Relaxed structures: Au

The amount of Ag in Au was varied, by putting it in place of one Au atom in cells of 27, 16 and 8 atoms. In each cell the atoms and the lattice relaxed.

Au (Fm-3m), relaxed in rev-vdW-DF2 (Quantum ESPRESSO):
{"group": "Fm-3m", "cell": {"a": 4.124}, "sites": [["Au", "4a", 0, 0, 0]]}

Au (Fm-3m), relaxed in LAK (VASP):
{"group": "Fm-3m", "cell": {"a": 4.257}, "sites": [["Au", "4a", 0, 0, 0]]}

Au (Fm-3m), relaxed in SCAN+rVV10 (VASP):
{"group": "Fm-3m", "cell": {"a": 4.077}, "sites": [["Au", "4a", 0, 0, 0]]}

Ag substituting for Au in Au (Fm-3m), 3.7% Ag, relaxed in r2SCAN (our DFT code):
{"group": "Fm-3m", "cell": {"a": 12.366}, "sites": [["Ag", "4a", 0, 0, 0], ["Au", "24e", 0, 0, 0.3331], ["Au", "32f", 0.1668, 0.1668, 0.3332], ["Au", "48h", 0, 0.1662, 0.1662]]}

Ag substituting for Au in Au (Fm-3m), 3.7% Ag, relaxed in PBEsol (our DFT code):
{"group": "Fm-3m", "cell": {"a": 12.242}, "sites": [["Ag", "4a", 0, 0, 0], ["Au", "24e", 0, 0, 0.3331], ["Au", "32f", 0.1668, 0.1668, 0.3332], ["Au", "48h", 0, 0.1662, 0.1662]]}

Ag substituting for Au in Au (Fm-3m), 3.7% Ag, relaxed in SCAN+rVV10 (VASP):
{"group": "Fm-3m", "cell": {"a": 12.227}, "sites": [["Ag", "4a", 0, 0, 0], ["Au", "24e", 0, 0, 0.3331], ["Au", "32f", 0.1668, 0.1668, 0.3332], ["Au", "48h", 0, 0.1662, 0.1662]]}

Ag substituting for Au in Au (Fm-3m), 3.7% Ag, relaxed in HSE06 (our DFT code):
{"group": "Fm-3m", "cell": {"a": 12.377}, "sites": [["Ag", "4a", 0, 0, 0], ["Au", "24e", 0, 0, 0.333], ["Au", "32f", 0.1668, 0.1668, 0.3332], ["Au", "48h", 0, 0.1664, 0.1664]]}

Ag substituting for Au in Au (Fm-3m), 6.25% Ag, relaxed in r2SCAN (our DFT code):
{"group": "Im-3m", "cell": {"a": 8.246}, "sites": [["Ag", "2a", 0, 0, 0], ["Au", "6b", 0, 0, 0.5], ["Au", "24h", 0, 0.2495, 0.2495]]}

Ag substituting for Au in Au (Fm-3m), 6.25% Ag, relaxed in PBEsol (our DFT code):
{"group": "Im-3m", "cell": {"a": 8.159}, "sites": [["Ag", "2a", 0, 0, 0], ["Au", "6b", 0, 0, 0.5], ["Au", "24h", 0, 0.2495, 0.2495]]}

Ag substituting for Au in Au (Fm-3m), 6.25% Ag, relaxed in SCAN+rVV10 (VASP):
{"group": "Im-3m", "cell": {"a": 8.15}, "sites": [["Ag", "2a", 0, 0, 0], ["Au", "6b", 0, 0, 0.5], ["Au", "24h", 0, 0.2495, 0.2495]]}

Ag substituting for Au in Au (Fm-3m), 6.25% Ag, relaxed in HSE06 (our DFT code):
{"group": "Im-3m", "cell": {"a": 8.253}, "sites": [["Ag", "2a", 0, 0, 0], ["Au", "6b", 0, 0, 0.5], ["Au", "24h", 0, 0.2497, 0.2497]]}

Ag substituting for Au in Au (Fm-3m), 12.5% Ag, relaxed in r2SCAN (our DFT code):
{"group": "Fm-3m", "cell": {"a": 8.24}, "sites": [["Ag", "4a", 0, 0, 0], ["Au", "4b", 0, 0, 0.5], ["Au", "24d", 0, 0.25, 0.25]]}

Ag substituting for Au in Au (Fm-3m), 12.5% Ag, relaxed in PBEsol (our DFT code):
{"group": "Fm-3m", "cell": {"a": 8.157}, "sites": [["Ag", "4a", 0, 0, 0], ["Au", "4b", 0, 0, 0.5], ["Au", "24d", 0, 0.25, 0.25]]}

Ag substituting for Au in Au (Fm-3m), 12.5% Ag, relaxed in rev-vdW-DF2 (Quantum ESPRESSO):
{"group": "Fm-3m", "cell": {"a": 8.24}, "sites": [["Ag", "4a", 0, 0, 0], ["Au", "4b", 0, 0, 0.5], ["Au", "24d", 0, 0.25, 0.25]]}

Ag substituting for Au in Au (Fm-3m), 12.5% Ag, relaxed in LAK (VASP):
{"group": "Fm-3m", "cell": {"a": 8.51}, "sites": [["Ag", "4a", 0, 0, 0], ["Au", "4b", 0, 0, 0.5], ["Au", "24d", 0, 0.25, 0.25]]}

Ag substituting for Au in Au (Fm-3m), 12.5% Ag, relaxed in SCAN+rVV10 (VASP):
{"group": "Fm-3m", "cell": {"a": 8.148}, "sites": [["Ag", "4a", 0, 0, 0], ["Au", "4b", 0, 0, 0.5], ["Au", "24d", 0, 0.25, 0.25]]}

Ag substituting for Au in Au (Fm-3m), 12.5% Ag, relaxed in HSE06 (our DFT code):
{"group": "Fm-3m", "cell": {"a": 8.251}, "sites": [["Ag", "4a", 0, 0, 0], ["Au", "4b", 0, 0, 0.5], ["Au", "24d", 0, 0.25, 0.25]]}
